Magnetic moments of SrLaNi3O7 (Cm)

The starting structure is that of SrLaAl3O7 (Cmm2), with Al replaced by Ni.

Method
VASP relaxed the atoms and the lattice in PBE+U, with PBE PAW potentials (O, Ni_pv, Sr_sv, La), a 520 eV cutoff, Gaussian smearing of 0.05 eV, U = 6.2 eV on Ni d and 3×3×4 k-points along the computed cell's own vectors. r2SCAN was run once at that geometry, with no U, from the same starting spins. The spins are collinear and spin–orbit coupling is left out, so no moment has an orbital part. An atom's moment is the part within a sphere round it, so the atoms' moments needn't add up to the cell's. In a test, such moments on V to Ni lay typically 0.2 to 0.4 μB from measured ordered moments. In a test, a search of spin orders like the one below ended with antiparallel spins for three in four known antiferromagnets, and with parallel ones for seven in eight ferromagnets.

Computing times, on virtual CPUs of a shared Intel Xeon server
Method | k-points | Work | Runs | Total CPU time
PBE+U (VASP) | 3×3×4 | 1 cell of 24 atoms, relaxed | 14 | 17 h
r2SCAN (VASP) | 3×3×4 | 1 cell of 24 atoms, fixed geometry | 1 | 3.1 h
A total includes any relaxation, mostly from another method's geometry, and further runs for band edges, spin states, other properties or references, whose cells and meshes can differ.

The relaxed crystal lies within 0.1 Å of the higher symmetry Cmm2. In a test of crystals so near a higher symmetry, about one in twenty had stopped over 1 meV per atom short of its minimum. The PBE+U formation energy is against the pure elements, each relaxed by the same method but with no U on Ni. It includes the fitted corrections of Wang et al. (2021) that the Materials Project uses: −0.687 eV for each O and −2.541 eV for each Ni. In a test on known compounds, such values lay typically 0.05 eV per atom from measured enthalpies, and over 0.18 in one case of ten. It doesn't show whether the crystal is stable against other compounds.

Results
Property | Method and value
Net spin moment of the 24-atom cell | PBE+U gives 0.00 μB, r2SCAN gives 0.00 μB
Formation energy | PBE+U gives −1.894 eV/atom
Volume | PBE+U gives 14.40 Å³ per atom

In PBE+U the state given has antiparallel spins that cancel, and a gap at the computed k-points. Its spins started with sizes of 3 μB on Ni. The crystal was first relaxed from a start with parallel spins, and two other patterns of signs were then tried at that geometry. The lower lay 90 meV per atom of Ni below the first state, so it was relaxed in its turn and is the one given. The first had parallel spins, with a net moment of 18.00 μB for this cell. An order that wasn't tried may lie lower. The relaxation kept the symmetry of the atoms and their starting spins. Any distortions of under 0.02 Å were then averaged out. The crystal started in the space group Cmm2 and ended in Cm. That change may belong to this one state at 0 K, and need not be seen in a sample.

Structure
The crystal is monoclinic (Cm). Its 24-atom cell in extended XYZ format, in Å:
24
Lattice="5.6999 -5.7082 0.0004 5.6999 5.7082 -0.0004 0 -0.0004 5.3126" pbc="T T T"
O 9.062 -1.457 4.228
O 7.123 2.46 1.097
O 2.324 1.464 4.226
O 4.273 -2.459 1.139
O 7.127 -2.459 1.139
O 2.338 -1.457 4.228
O 4.277 2.46 1.097
O 9.076 1.464 4.226
O 9.906 -0.004 1.609
O 5.7 1.676 3.703
O 1.494 -0.004 1.609
O 5.7 -1.685 3.724
O 5.7 0.002 0.958
O 5.7 5.697 4.198
Ni 9.772 0.001 5.129
Ni 5.7 1.654 0.184
Ni 1.627 0.001 5.129
Ni 5.7 -1.647 0.199
Ni 8.54 -2.849 5.305
Ni 2.86 -2.849 5.305
Sr 7.551 -0.005 2.696
Sr 3.849 -0.005 2.696
La 5.7 3.834 2.612
La 5.7 -3.838 2.625

Spin moments in μB, in the same order of atoms:
PBE+U: 0.01 0.00 0.01 −0.30 −0.30 0.01 0.00 0.01 0.23 0.23 0.23 −0.24 −0.02 0.24 2.02 2.00 2.02 −2.03 −2.05 −2.05 0.00 0.00 0.00 −0.01
r2SCAN: 0.02 0.00 0.01 −0.37 −0.37 0.02 0.00 0.01 0.26 0.26 0.26 −0.27 −0.02 0.29 1.82 1.76 1.82 −1.84 −1.83 −1.83 0.00 0.00 0.00 −0.01